Crystal record: Ba2Mo3O8 (C2/m)

This crystal was derived from Ba2Ir3O8 (C2/m) by replacing Ir by Mo.

How was it computed?
VASP relaxed the cell in r2SCAN, with PBE PAW potentials (O, Mo_sv, Ba_sv_GW), a 520 eV cutoff, Gaussian smearing of 0.1 eV. A copy was also relaxed with PBEsol (VASP) and the machine-learned potential PET-OMat-S.

Computing times, on virtual CPUs of a shared AMD EPYC server
Method | k-points | One run
r2SCAN (VASP) | 6×6×6 | not given
PBEsol (VASP) | 6×6×6 | not given
PET-OMat-S | n/a | under 1 s on 1 CPU
PBEsol+DMFT (w2dynamics) | 6×6×6 | 21 min on 8 CPUs
One run is the wall time to compute the 13-atom cell from scratch, at fixed geometry with those k-points, plus any analysis of its bands, orbitals and charges, which differs between methods. DMFT's k-points and times are for primitive cells, which can have fewer atoms, and one run covers its bands and all the iterations of its loop.

A machine-learned potential finds that this structure, once disturbed, distorts and gains at least 5 meV per atom. r2SCAN tends to overstate a metal's moments. r2SCAN often misses the gap of magnetic compounds like this one. The density of states is a broadened average over interpolated bands, and can be 20% or more from the value at the Fermi level itself. The spins were started parallel, and another order may lie lower.

Where are the atoms?
Monoclinic, C2/m (No. 12), with a = 12.201 Å, b = 6.500 Å, c = 5.503 Å, β = 111.1°
O 4i (0.0905, 0, 0.409), 4i (0.4000, 0, 0.516), 8j (0.4088, 0.287, 0.130)
Ba 4i (0.7169, 0, 0.173)
Mo 2a (0, 0, 0), 4h (0, 0.259, 1/2)

What does the calculation predict?
Property | Method and value
Formation energy (eV/atom) | r2SCAN gives −2.411, PBEsol gives −2.203
Spin moment per atom (μB) | r2SCAN gives 0.46, PBEsol gives 0.45
Volume per atom (Å³) | r2SCAN gives 15.66, PBEsol gives 15.24, PET-OMat-S gives 16.32
Density of states within 0.4 eV of E_F (states/eV per atom) | r2SCAN gives 0.24, PBEsol gives 0.45

It has no band gap in r2SCAN, and the states at the Fermi level are mainly Mo d and O p. Dynamical mean-field theory (PBEsol+DMFT in w2dynamics; U = 3.7 eV and J = 0.53 eV on Mo d; a static U of 8 eV on O p) describes the paramagnet at 600 K. Such results depend on U and J, and some true Mott insulators stay metals. The paramagnet is a bad metal, in which d electrons of Mo scatter too strongly to form quasiparticles, so it has no mass enhancement. It has unscreened d moments of up to 2.6 μB. These are doubtful, since the loop parted the Mo sites' d counts by 0.6 electrons, which may be an artefact of its fixed density.

What is known of its stability?
At 0 K, PET-OMat-S finds it unstable, with imaginary vibration at the zone centre (down to 442i cm⁻¹).